Relaxed structures: InAl2Sb3

The amount of Zn in InAl2Sb3 was varied, by putting it in place of one In atom (site 2 of 2) in cells of 36 and 24 atoms. In each cell the atoms and the lattice relaxed.

Zn substituting for In (site 2 of 2) in InAl2Sb3 (P3m1), 16.7% Zn, relaxed in PBEsol (VASP):
{"group": "P31m", "cell": {"a": 7.61, "c": 21.887}, "sites": [["Al", "1a", 0, 0, 0.168], ["Al", "2b", "1/3", "2/3", 0.1688], ["Al", "3c", 0, 0.666, 0.0054], ["Al", "3c", 0, 0.6687, 0.6629], ["Al", "3c", 0, 0.6706, 0.3316], ["In", "1a", 0, 0, 0.8328], ["In", "2b", "1/3", "2/3", 0.4988], ["In", "2b", "1/3", "2/3", 0.8306], ["Sb", "1a", 0, 0, 0.0449], ["Sb", "1a", 0, 0, 0.374], ["Sb", "1a", 0, 0, 0.7053], ["Sb", "2b", "1/3", "2/3", 0.0458], ["Sb", "2b", "1/3", "2/3", 0.3696], ["Sb", "2b", "1/3", "2/3", 0.7027], ["Sb", "3c", 0, 0.6651, 0.8834], ["Sb", "3c", 0, 0.6673, 0.2084], ["Sb", "3c", 0, 0.6885, 0.5416], ["Zn", "1a", 0, 0, 0.4933]]}

Zn substituting for In (site 2 of 2) in InAl2Sb3 (P3m1), 25% Zn, relaxed in PBEsol (VASP):
24
Lattice="2.1954 -3.8025 0 2.1954 3.8025 0 0 0 43.7105" pbc="T T T"
Sb 2.195 1.268 2.625
In 0 0 3.781
Sb 0 0 6.567
Al 2.195 1.268 7.484
Sb 2.195 1.268 10.131
Zn 0 0 10.979
Sb 0 0 13.612
Al 2.195 1.268 14.519
Sb 2.195 1.268 17.22
Al 0 0 18.094
Sb 0 0 20.79
Al 2.195 1.268 21.658
Sb 2.195 1.268 24.336
In 0 0 25.438
Sb 0 0 28.251
Al 2.195 1.268 29.115
Sb 2.195 1.268 31.781
In 0 0 32.872
Sb 0 0 35.682
Al 2.195 1.268 36.551
Sb 2.195 1.268 39.231
Al 0 0 40.115
Sb 0 0 42.792
Al 2.195 1.268 43.676
